Relaxed structures: Ba2SnTiO6

One point defect at a time was put into Ba2SnTiO6: Ba vacancy; Ti-on-Ba antisite; O interstitial. The perfect cell has 30 atoms. Its lattice was held, and the atoms relaxed.

Ba2SnTiO6 (Fm-3m), relaxed in PBE (GPAW):
{"group": "Fm-3m", "cell": {"a": 8.202}, "sites": [["Ba", "8c", 0.25, 0.25, 0.25], ["O", "24e", 0, 0, 0.256], ["Sn", "4a", 0, 0, 0], ["Ti", "4b", 0, 0, 0.5]]}

A neutral Ba vacancy in Ba2SnTiO6 (Fm-3m), 30-atom cell, spin-polarized, relaxed in PBE (GPAW):
{"group": "I-4m2", "cell": {"a": 5.8, "c": 24.606}, "sites": [["Ba", "2c", 0, 0.5, 0.25], ["Ba", "4f", 0, 0.5, 0.0832], ["Ba", "4f", 0, 0.5, 0.5872], ["O", "4e", 0, 0, 0.0817], ["O", "4e", 0, 0, 0.253], ["O", "4e", 0, 0, 0.4162], ["O", "8g", 0.2426, 0.2426, 0], ["O", "16j", 0.2381, 0.2497, 0.3351], ["Sn", "2b", 0, 0, 0.5], ["Sn", "4e", 0, 0, 0.1689], ["Ti", "2a", 0, 0, 0], ["Ti", "4e", 0, 0, 0.3284]]}

A neutral Ti-on-Ba antisite in Ba2SnTiO6 (Fm-3m), 30-atom cell, spin-polarized, relaxed in PBE (GPAW):
30
Lattice="-2.8998 -1.6742 -4.7354 -2.8998 5.0226 0 5.7996 6.6968 -9.4707" pbc="T T T"
Ba 2.876 5.018 -14.12
O 0.053 8.445 -11.753
O 1.449 5.822 -11.73
O 4.284 5.935 -11.709
Ti 2.879 5.032 -10.612
O 1.443 4.118 -9.486
O -1.544 4.479 -9.373
Ba 0.024 6.742 -9.434
O 2.807 6.652 -9.395
O 1.427 9.282 -9.431
Sn -0.142 3.339 -8.332
Sn 2.898 8.391 -8.222
O 1.296 2.412 -7.077
Ba -2.932 4.928 -7.078
Ba 2.845 5.004 -7.081
O 0.055 5.109 -7.048
O 1.344 7.65 -6.987
O -1.298 2.669 -6.704
Ti -2.894 1.715 -5.854
Ti 0.015 6.614 -5.916
Ti 0.278 2.545 -5.304
O 2.274 3.374 -4.796
O -1.529 5.948 -4.755
O -4.239 0.801 -4.651
O -3.109 3.347 -4.659
O -1.222 1.218 -4.594
Sn -2.861 4.998 -3.453
Ba -2.847 1.714 -2.324
O -1.37 4.125 -2.262
O 0.179 1.727 -2.113

A neutral O interstitial in Ba2SnTiO6 (Fm-3m), 30-atom cell, relaxed in PBE (GPAW):
31
Lattice="-2.8998 -1.6742 -4.7354 -2.8998 5.0226 0 5.7996 6.6968 -9.4707" pbc="T T T"
O 4.254 5.816 -11.826
O 1.437 5.904 -11.778
O -0.078 8.459 -11.755
Ti 2.853 4.988 -10.695
O 3.173 7.073 -9.612
O 1.32 3.956 -9.547
O 1.367 9.293 -9.468
Ba -0.221 6.683 -9.409
O 2.24 6.029 -9.208
Sn -0.106 3.336 -8.239
Sn 2.821 8.496 -8.176
Ba -2.988 5.028 -7.064
O -1.573 2.499 -7.035
O 1.377 2.467 -7.013
Ba 2.781 4.95 -6.957
O -0.087 5.061 -7.043
O 1.345 7.57 -7.022
Ti -2.978 1.708 -5.873
Ti -0.116 6.681 -5.861
O -2.942 3.353 -4.754
Ba -2.894 -1.621 -4.721
O -1.551 0.882 -4.731
O -4.363 0.988 -4.686
O 2.729 3.234 -4.681
Ba -0.089 3.354 -4.697
O -1.507 5.86 -4.739
O 1.291 5.865 -4.716
Sn -2.971 5.049 -3.52
Ba -2.941 1.754 -2.391
O -0.094 1.723 -2.291
O -1.488 4.193 -2.312
